Computed properties of Hg4ZnS2Se3 (Imm2)

Hg4ZnS2Se3 was built from Cd4ZnS2Se3 (Imm2; itself made from CdSe by substitution) by replacing Cd by Hg.

We optimised the atoms and lattice with plane-wave PBEsol in VASP, keeping the symmetry. For comparison we relaxed it with the machine-learned potential PET-OMat-S+D3(BJ).

Computing times, on virtual CPUs of a shared server
Method | k-points | One run
PBEsol (VASP) | 8×8×8 | 2.6 min on 6 CPUs
PET-OMat-S+D3(BJ) | n/a | under 1 s on 1 CPU
One run is the wall time to compute the 10-atom cell from scratch, at fixed geometry with those k-points, plus any analysis of its bands, orbitals and charges, which differs between methods.

The formation energy's elemental references include the S8 molecule.

Property | PBEsol | PET-OMat-S+D3(BJ)
Formation energy (eV/atom) | −0.289 | −0.277
Volume per atom (Å³) | 26.07 | 26.50
Bulk modulus (GPa) | n/a | 52

It has no band gap in PBEsol.

At 0 K, PET-OMat-S+D3(BJ) finds no imaginary vibration in a supercell of 80 atoms.

data_Hg4ZnS2Se3
_symmetry_space_group_name_H-M 'Imm2'
_symmetry_Int_Tables_number 44
_cell_length_a 4.187
_cell_length_b 20.971
_cell_length_c 5.938
_cell_angle_alpha 90
_cell_angle_beta 90
_cell_angle_gamma 90
loop_
_atom_site_label
_atom_site_fract_x
_atom_site_fract_y
_atom_site_fract_z
S1 0 0.0902 0.7576
Zn1 0 0 0.9862
Se1 0 0.2992 0.7643
Se2 0.5 0 0.2113
Hg1 0 0.1898 0.9966
Hg2 0 0.4045 0.0077

Zn has 2 S at 2.33 and 2 Se at 2.48 Å.